Relaxed structures: Rh3Ni

In Rh3Ni at 8 GPa, every Rh atom was replaced by Fe, Ru or Pt. Each began in the structure of Rh3Ni, and the atoms and the lattice relaxed at 8 GPa within its symmetry.

Ru3Ni (P63/mmc), at 8 GPa, relaxed in PBEsol (VASP):
{"group": "P6_3/mmc", "cell": {"a": 5.238, "c": 4.154}, "sites": [["Ni", "2d", "1/3", "2/3", 0.75], ["Ru", "6h", 0.1707, 0.3414, 0.25]]}

Pt3Ni (P63/mmc), at 8 GPa, spin-polarized, relaxed in PBEsol (VASP):
{"group": "P6_3/mmc", "cell": {"a": 5.324, "c": 4.446}, "sites": [["Ni", "2d", "1/3", "2/3", 0.75], ["Pt", "6h", 0.1683, 0.3366, 0.25]]}
